Relaxed structures: KBa2BiO

In KBa2BiO, one O atom in 6 was replaced by S or Cl. All runs used one cell of 30 atoms, in which the atoms and the lattice relaxed.

KBa2BiO (P2/m), relaxed in r2SCAN:
{"group": "P2/m", "cell": {"a": 5.328, "b": 5.438, "c": 5.436, "beta": 90.01}, "sites": [["Ba", "1e", 0.5, 0.5, 0], ["Ba", "1g", 0.5, 0, 0.5], ["Bi", "1f", 0, 0.5, 0.5], ["K", "1a", 0, 0, 0], ["O", "1d", 0.5, 0, 0]]}

KBa2BiO (P2/m), relaxed in PBEsol:
{"group": "P2/m", "cell": {"a": 5.274, "b": 5.368, "c": 5.366, "beta": 90.02}, "sites": [["Ba", "1e", 0.5, 0.5, 0], ["Ba", "1g", 0.5, 0, 0.5], ["Bi", "1f", 0, 0.5, 0.5], ["K", "1a", 0, 0, 0], ["O", "1d", 0.5, 0, 0]]}

KBa2BiO (P2/m), relaxed in r2SCAN+D3(BJ)-ATM:
{"group": "P2/m", "cell": {"a": 5.299, "b": 5.412, "c": 5.41, "beta": 90.01}, "sites": [["Ba", "1e", 0.5, 0.5, 0], ["Ba", "1g", 0.5, 0, 0.5], ["Bi", "1f", 0, 0.5, 0.5], ["K", "1a", 0, 0, 0], ["O", "1d", 0.5, 0, 0]]}

KBa2BiO (started in P2/m), relaxed in HSE06:
{"group": "P4/mmm", "cell": {"a": 5.427, "c": 5.329}, "sites": [["Ba", "2e", 0, 0.5, 0.5], ["Bi", "1c", 0.5, 0.5, 0], ["K", "1a", 0, 0, 0], ["O", "1b", 0, 0, 0.5]]}

S substituting for O in KBa2BiO (P2/m), 1 in 6, relaxed in r2SCAN:
{"group": "C2/m", "cell": {"a": 15.429, "b": 11.087, "c": 12.098, "beta": 106.93}, "sites": [["Ba", "2c", 0, 0, 0.5], ["Ba", "2d", 0, 0.5, 0.5], ["Ba", "4g", 0, 0.2297, 0], ["Ba", "4i", 0.1739, 0, 0.1726], ["Ba", "4i", 0.183, 0.5, 0.1756], ["Ba", "8j", 0.1645, 0.2502, 0.6606], ["Bi", "4e", 0.25, 0.25, 0], ["Bi", "8j", 0.0852, 0.2489, 0.3363], ["K", "4i", 0.0786, 0, 0.8286], ["K", "4i", 0.0844, 0.5, 0.8193], ["K", "4i", 0.2489, 0, 0.5006], ["O", "2a", 0, 0, 0], ["O", "4i", 0.1615, 0, 0.6628], ["O", "4i", 0.168, 0.5, 0.6621], ["S", "2b", 0, 0.5, 0]]}

S substituting for O in KBa2BiO (P2/m), 1 in 6, relaxed in PBEsol:
{"group": "C2/m", "cell": {"a": 15.244, "b": 10.946, "c": 11.967, "beta": 107.08}, "sites": [["Ba", "2c", 0, 0, 0.5], ["Ba", "2d", 0, 0.5, 0.5], ["Ba", "4g", 0, 0.23, 0], ["Ba", "4i", 0.1737, 0, 0.172], ["Ba", "4i", 0.1831, 0.5, 0.1757], ["Ba", "8j", 0.1645, 0.2504, 0.6606], ["Bi", "4e", 0.25, 0.25, 0], ["Bi", "8j", 0.0852, 0.2492, 0.3359], ["K", "4i", 0.0784, 0, 0.8284], ["K", "4i", 0.0843, 0.5, 0.8196], ["K", "4i", 0.2488, 0, 0.5003], ["O", "2a", 0, 0, 0], ["O", "4i", 0.1612, 0, 0.6624], ["O", "4i", 0.168, 0.5, 0.6622], ["S", "2b", 0, 0.5, 0]]}

S substituting for O in KBa2BiO (P2/m), 1 in 6, relaxed in r2SCAN+D3(BJ)-ATM:
{"group": "C2/m", "cell": {"a": 15.348, "b": 11.036, "c": 12.032, "beta": 106.9}, "sites": [["Ba", "2c", 0, 0, 0.5], ["Ba", "2d", 0, 0.5, 0.5], ["Ba", "4g", 0, 0.2301, 0], ["Ba", "4i", 0.1733, 0, 0.172], ["Ba", "4i", 0.1829, 0.5, 0.1761], ["Ba", "8j", 0.1646, 0.2505, 0.6609], ["Bi", "4e", 0.25, 0.25, 0], ["Bi", "8j", 0.0851, 0.2491, 0.3359], ["K", "4i", 0.0787, 0, 0.8287], ["K", "4i", 0.0848, 0.5, 0.8194], ["K", "4i", 0.2487, 0, 0.5004], ["O", "2a", 0, 0, 0], ["O", "4i", 0.1613, 0, 0.6626], ["O", "4i", 0.1681, 0.5, 0.6619], ["S", "2b", 0, 0.5, 0]]}

S substituting for O in KBa2BiO (P2/m), 1 in 6, relaxed in HSE06:
{"group": "C2/m", "cell": {"a": 15.424, "b": 11.067, "c": 12.099, "beta": 107.02}, "sites": [["Ba", "2c", 0, 0, 0.5], ["Ba", "2d", 0, 0.5, 0.5], ["Ba", "4g", 0, 0.2292, 0], ["Ba", "4i", 0.1749, 0, 0.1733], ["Ba", "4i", 0.1829, 0.5, 0.1754], ["Ba", "8j", 0.1642, 0.2498, 0.6605], ["Bi", "4e", 0.25, 0.25, 0], ["Bi", "8j", 0.0853, 0.2488, 0.3366], ["K", "4i", 0.0785, 0, 0.8287], ["K", "4i", 0.0839, 0.5, 0.8196], ["K", "4i", 0.2491, 0, 0.5005], ["O", "2a", 0, 0, 0], ["O", "4i", 0.1617, 0, 0.6631], ["O", "4i", 0.1679, 0.5, 0.6626], ["S", "2b", 0, 0.5, 0]]}

Cl substituting for O in KBa2BiO (P2/m), 1 in 6, relaxed in r2SCAN:
{"group": "C2/m", "cell": {"a": 15.419, "b": 11.065, "c": 12.099, "beta": 107.14}, "sites": [["Ba", "2c", 0, 0, 0.5], ["Ba", "2d", 0, 0.5, 0.5], ["Ba", "4g", 0, 0.2229, 0], ["Ba", "4i", 0.1752, 0, 0.1745], ["Ba", "4i", 0.189, 0.5, 0.1821], ["Ba", "8j", 0.1629, 0.2522, 0.6589], ["Bi", "4e", 0.25, 0.25, 0], ["Bi", "8j", 0.0847, 0.2509, 0.3326], ["Cl", "2b", 0, 0.5, 0], ["K", "4i", 0.0773, 0, 0.8264], ["K", "4i", 0.0853, 0.5, 0.8202], ["K", "4i", 0.2479, 0, 0.4986], ["O", "2a", 0, 0, 0], ["O", "4i", 0.1625, 0, 0.6633], ["O", "4i", 0.1665, 0.5, 0.6624]]}

Cl substituting for O in KBa2BiO (P2/m), 1 in 6, relaxed in PBEsol:
{"group": "C2/m", "cell": {"a": 15.235, "b": 10.92, "c": 11.965, "beta": 107.29}, "sites": [["Ba", "2c", 0, 0, 0.5], ["Ba", "2d", 0, 0.5, 0.5], ["Ba", "4g", 0, 0.2236, 0], ["Ba", "4i", 0.1747, 0, 0.1744], ["Ba", "4i", 0.1888, 0.5, 0.1814], ["Ba", "8j", 0.163, 0.2522, 0.6589], ["Bi", "4e", 0.25, 0.25, 0], ["Bi", "8j", 0.0847, 0.251, 0.3324], ["Cl", "2b", 0, 0.5, 0], ["K", "4i", 0.0773, 0, 0.8265], ["K", "4i", 0.0852, 0.5, 0.8205], ["K", "4i", 0.248, 0, 0.4988], ["O", "2a", 0, 0, 0], ["O", "4i", 0.1624, 0, 0.6632], ["O", "4i", 0.1666, 0.5, 0.6624]]}

Cl substituting for O in KBa2BiO (P2/m), 1 in 6, relaxed in r2SCAN+D3(BJ)-ATM:
{"group": "C2/m", "cell": {"a": 15.336, "b": 11.013, "c": 12.03, "beta": 107.09}, "sites": [["Ba", "2c", 0, 0, 0.5], ["Ba", "2d", 0, 0.5, 0.5], ["Ba", "4g", 0, 0.2235, 0], ["Ba", "4i", 0.1745, 0, 0.1742], ["Ba", "4i", 0.1887, 0.5, 0.182], ["Ba", "8j", 0.1631, 0.2522, 0.6591], ["Bi", "4e", 0.25, 0.25, 0], ["Bi", "8j", 0.0846, 0.2511, 0.3324], ["Cl", "2b", 0, 0.5, 0], ["K", "4i", 0.0775, 0, 0.8266], ["K", "4i", 0.0856, 0.5, 0.8203], ["K", "4i", 0.2477, 0, 0.4986], ["O", "2a", 0, 0, 0], ["O", "4i", 0.1623, 0, 0.6632], ["O", "4i", 0.1666, 0.5, 0.6622]]}

Cl substituting for O in KBa2BiO (P2/m), 1 in 6, relaxed in HSE06:
{"group": "C2/m", "cell": {"a": 15.456, "b": 11.065, "c": 12.148, "beta": 107.33}, "sites": [["Ba", "2c", 0, 0, 0.5], ["Ba", "2d", 0, 0.5, 0.5], ["Ba", "4g", 0, 0.2215, 0], ["Ba", "4i", 0.1778, 0, 0.1749], ["Ba", "4i", 0.1894, 0.5, 0.1837], ["Ba", "8j", 0.1621, 0.2527, 0.6577], ["Bi", "4e", 0.25, 0.25, 0], ["Bi", "8j", 0.0853, 0.2509, 0.3327], ["Cl", "2b", 0, 0.5, 0], ["K", "4i", 0.0771, 0, 0.826], ["K", "4i", 0.0837, 0.5, 0.8201], ["K", "4i", 0.2478, 0, 0.4981], ["O", "2a", 0, 0, 0], ["O", "4i", 0.1624, 0, 0.663], ["O", "4i", 0.1665, 0.5, 0.6635]]}
